Relaxed structures: Ti2WMoTe8

In Ti2WMoTe8, one W atom in 4 was replaced by Cr, Nb or Ta. All runs used one cell of 48 atoms, in which the atoms and the lattice relaxed.

Ti2WMoTe8 (P-6m2), relaxed in rVV10:
{"group": "P-6m2", "cell": {"a": 3.694, "c": 27.888}, "sites": [["Mo", "1b", 0, 0, 0.5], ["Te", "2g", 0, 0, 0.1855], ["Te", "2g", 0, 0, 0.3153], ["Te", "2h", "1/3", "2/3", 0.0643], ["Te", "2h", "1/3", "2/3", 0.4359], ["Ti", "2h", "1/3", "2/3", 0.2503], ["W", "1a", 0, 0, 0]]}

Cr substituting for W in Ti2WMoTe8 (P-6m2), 1 in 4, spin-polarized, relaxed in rVV10:
{"group": "P-6m2", "cell": {"a": 7.391, "c": 27.815}, "sites": [["Cr", "1c", "1/3", "2/3", 0], ["Mo", "1d", "1/3", "2/3", 0.5], ["Mo", "3k", 0.3333, 0.1667, 0.5], ["Te", "2g", 0, 0, 0.0649], ["Te", "2g", 0, 0, 0.4358], ["Te", "2h", "1/3", "2/3", 0.185], ["Te", "2h", "1/3", "2/3", 0.3149], ["Te", "6n", 0.0066, 0.5033, 0.0629], ["Te", "6n", 0.3331, 0.1665, 0.3148], ["Te", "6n", 0.3339, 0.1669, 0.1846], ["Te", "6n", 0.5, 0, 0.4358], ["Ti", "2g", 0, 0, 0.2496], ["Ti", "6n", 0.5, 0.0001, 0.2499], ["W", "3j", 0.3309, 0.1655, 0]]}

Cr substituting for W in Ti2WMoTe8 (P-6m2), 1 in 4, spin-polarized, relaxed in r2SCAN+rVV10:
{"group": "P-6m2", "cell": {"a": 7.297, "c": 27.976}, "sites": [["Cr", "1c", "1/3", "2/3", 0], ["Mo", "1d", "1/3", "2/3", 0.5], ["Mo", "3k", 0.3333, 0.1667, 0.5], ["Te", "2g", 0, 0, 0.0627], ["Te", "2g", 0, 0, 0.4372], ["Te", "2h", "1/3", "2/3", 0.1862], ["Te", "2h", "1/3", "2/3", 0.314], ["Te", "6n", 0.0032, 0.5016, 0.0623], ["Te", "6n", 0.3331, 0.1665, 0.3138], ["Te", "6n", 0.3336, 0.1668, 0.186], ["Te", "6n", 0.5, 0, 0.4372], ["Ti", "2g", 0, 0, 0.2498], ["Ti", "6n", 0.5, 0, 0.25], ["W", "3j", 0.3345, 0.1672, 0]]}

Nb substituting for W in Ti2WMoTe8 (P-6m2), 1 in 4, relaxed in rVV10:
{"group": "P-6m2", "cell": {"a": 7.412, "c": 27.788}, "sites": [["Mo", "1d", "1/3", "2/3", 0.5], ["Mo", "3k", 0.3333, 0.1667, 0.5], ["Nb", "1c", "1/3", "2/3", 0], ["Te", "2g", 0, 0, 0.063], ["Te", "2g", 0, 0, 0.4358], ["Te", "2h", "1/3", "2/3", 0.1854], ["Te", "2h", "1/3", "2/3", 0.3153], ["Te", "6n", 0.3332, 0.1666, 0.1854], ["Te", "6n", 0.3333, 0.1667, 0.3153], ["Te", "6n", 0.5, 0, 0.4358], ["Te", "6n", 0.5019, 0.0038, 0.0654], ["Ti", "2g", 0, 0, 0.2503], ["Ti", "6n", 0.0001, 0.5, 0.2503], ["W", "3j", 0.34, 0.17, 0]]}

Nb substituting for W in Ti2WMoTe8 (P-6m2), 1 in 4, relaxed in r2SCAN+rVV10:
{"group": "P-6m2", "cell": {"a": 7.305, "c": 27.848}, "sites": [["Mo", "1d", "1/3", "2/3", 0.5], ["Mo", "3k", 0.3333, 0.1667, 0.5], ["Nb", "1c", "1/3", "2/3", 0], ["Te", "2g", 0, 0, 0.0618], ["Te", "2g", 0, 0, 0.437], ["Te", "2h", "1/3", "2/3", 0.1861], ["Te", "2h", "1/3", "2/3", 0.3143], ["Te", "6n", 0.3332, 0.1666, 0.1861], ["Te", "6n", 0.3334, 0.1667, 0.3143], ["Te", "6n", 0.5, 0, 0.437], ["Te", "6n", 0.5021, 0.0043, 0.0642], ["Ti", "2g", 0, 0, 0.2502], ["Ti", "6n", 0.0001, 0.5, 0.2502], ["W", "3j", 0.3398, 0.1699, 0]]}

Ta substituting for W in Ti2WMoTe8 (P-6m2), 1 in 4, relaxed in rVV10:
{"group": "P-6m2", "cell": {"a": 7.411, "c": 27.797}, "sites": [["Mo", "1d", "1/3", "2/3", 0.5], ["Mo", "3k", 0.3333, 0.1667, 0.5], ["Ta", "1c", "1/3", "2/3", 0], ["Te", "2g", 0, 0, 0.0635], ["Te", "2g", 0, 0, 0.4358], ["Te", "2h", "1/3", "2/3", 0.1855], ["Te", "2h", "1/3", "2/3", 0.3154], ["Te", "6n", 0.3332, 0.1666, 0.1854], ["Te", "6n", 0.3333, 0.1667, 0.3153], ["Te", "6n", 0.5, 0, 0.4358], ["Te", "6n", 0.5017, 0.0035, 0.0652], ["Ti", "2g", 0, 0, 0.2504], ["Ti", "6n", 0.0001, 0.5, 0.2504], ["W", "3j", 0.3368, 0.1684, 0]]}

Ta substituting for W in Ti2WMoTe8 (P-6m2), 1 in 4, relaxed in r2SCAN+rVV10:
{"group": "P-6m2", "cell": {"a": 7.304, "c": 27.877}, "sites": [["Mo", "1d", "1/3", "2/3", 0.5], ["Mo", "3k", 0.3333, 0.1667, 0.5], ["Ta", "1c", "1/3", "2/3", 0], ["Te", "2g", 0, 0, 0.0623], ["Te", "2g", 0, 0, 0.4371], ["Te", "2h", "1/3", "2/3", 0.1862], ["Te", "2h", "1/3", "2/3", 0.3143], ["Te", "6n", 0.3332, 0.1666, 0.1862], ["Te", "6n", 0.3333, 0.1667, 0.3143], ["Te", "6n", 0.5, 0, 0.4371], ["Te", "6n", 0.5019, 0.0038, 0.0639], ["Ti", "2g", 0, 0, 0.2503], ["Ti", "6n", 0.0001, 0.5, 0.2502], ["W", "3j", 0.3363, 0.1682, 0]]}
